Relaxed structures: Ba2TiSnO6

In Ba2TiSnO6 at 4 GPa, every Ti atom was replaced by Zr or Hf. Each began in the structure of Ba2TiSnO6, and the atoms and the lattice relaxed at 4 GPa within its symmetry.

Ba2ZrSnO6 (P4/mmm), at 4 GPa, relaxed in PBEsol (VASP):
{"group": "P4/mmm", "cell": {"a": 5.824, "c": 4.147}, "sites": [["Ba", "2f", 0, 0.5, 0], ["O", "1a", 0, 0, 0], ["O", "1c", 0.5, 0.5, 0], ["O", "4k", 0.2511, 0.2511, 0.5], ["Sn", "1d", 0.5, 0.5, 0.5], ["Zr", "1b", 0, 0, 0.5]]}
